Computed properties of Ag5Cu2Al7 (P-6m2)

The starting structure is that of AgAl (P-6m2), with 2/7 of the Ag replaced by Cu in one ordered arrangement.

How was it computed?
r2SCAN: meta-GGA DFT (our DFT code), gave the structure
PBEsol: plane-wave DFT (our DFT code), relaxed for itself
PET-OMAD-S: machine-learned potential, relaxed for itself
HSE06: hybrid DFT (our DFT code), relaxed for itself

Computing times, on virtual CPUs of a shared AMD EPYC server
Method | k-points | One run
r2SCAN (our DFT code) | 12×12×1 | 78 s on 1 CPU
r2SCAN (VASP) | 12×12×1 | not given
PBEsol (our DFT code) | 12×12×1 | 40 s on 1 CPU
SCAN (VASP) | 12×12×1 | not given
HSE06 (our DFT code) | 11×11×1 | 59 s on 6 CPUs
PET-OMAD-S | n/a | under 1 s on 1 CPU
One run is the wall time to compute the 14-atom cell from scratch, at fixed geometry with those k-points, plus any analysis of its bands, orbitals and charges, which differs between methods.

HSE06 tends to make a metal's bands too wide and its moments too large, so a GGA is often nearer to measurement. The density of states is a broadened average over interpolated bands, and can be 20% or more from the value at the Fermi level itself.

Where are the atoms?
Hexagonal, P-6m2 (No. 187), with a = 2.885 Å, c = 30.224 Å
Al 2g (0, 0, 0.3707), 2g (0, 0, 0.2221), 2g (0, 0, 0.0739), 1b (0, 0, 1/2)
Cu 2i (2/3, 1/3, 0.4352)
Ag 2i (2/3, 1/3, 0.2965), 2i (2/3, 1/3, 0.1479), 1e (2/3, 1/3, 0)

What does the calculation predict?
Property | Method and value
Formation energy (eV/atom) | r2SCAN gives −0.048, PBEsol gives −0.088, PET-OMAD-S gives −0.089, HSE06 gives −0.058
Bulk modulus (GPa) | PBEsol gives 110, PET-OMAD-S gives 112, HSE06 gives 98
Density of states within 0.4 eV of E_F (states/eV per atom) | r2SCAN gives 0.25, PBEsol gives 0.27, HSE06 gives 0.24

What is known of its stability?
At 0 K, PBEsol finds no imaginary vibration at the zone centre.